Relaxed structures: Mn5FeCo4

In Mn5FeCo4, a fraction x of the Fe atoms was replaced by Ni. Every composition used one cell of 20 atoms with 2 of these sites, and the atoms and the lattice relaxed.

Mn5FeCo4 (P4/mmm), spin-polarized, relaxed in r2SCAN (doubtful):
{"group": "P4/mmm", "cell": {"a": 2.852, "c": 14.259}, "sites": [["Co", "2h", 0.5, 0.5, 0.0994], ["Co", "2h", 0.5, 0.5, 0.2981], ["Fe", "1d", 0.5, 0.5, 0.5], ["Mn", "1a", 0, 0, 0], ["Mn", "2g", 0, 0, 0.1985], ["Mn", "2g", 0, 0, 0.3974]]}

Mn10FeNiCo8 (I4/mmm), spin-polarized, relaxed in PBEsol:
{"group": "I4/mmm", "cell": {"a": 3.978, "c": 28.139}, "sites": [["Co", "4e", 0, 0, 0.1004], ["Co", "4e", 0, 0, 0.2001], ["Co", "4e", 0, 0, 0.2999], ["Co", "4e", 0, 0, 0.3996], ["Fe", "2a", 0, 0, 0], ["Mn", "4d", 0, 0.5, 0.25], ["Mn", "8g", 0, 0.5, 0.0504], ["Mn", "8g", 0, 0.5, 0.1503], ["Ni", "2b", 0, 0, 0.5]]}

Mn5NiCo4 (P4/mmm), spin-polarized, relaxed in r2SCAN:
{"group": "P4/mmm", "cell": {"a": 2.854, "c": 14.315}, "sites": [["Co", "2h", 0.5, 0.5, 0.0988], ["Co", "2h", 0.5, 0.5, 0.2964], ["Mn", "1a", 0, 0, 0], ["Mn", "2g", 0, 0, 0.1977], ["Mn", "2g", 0, 0, 0.3957], ["Ni", "1d", 0.5, 0.5, 0.5]]}
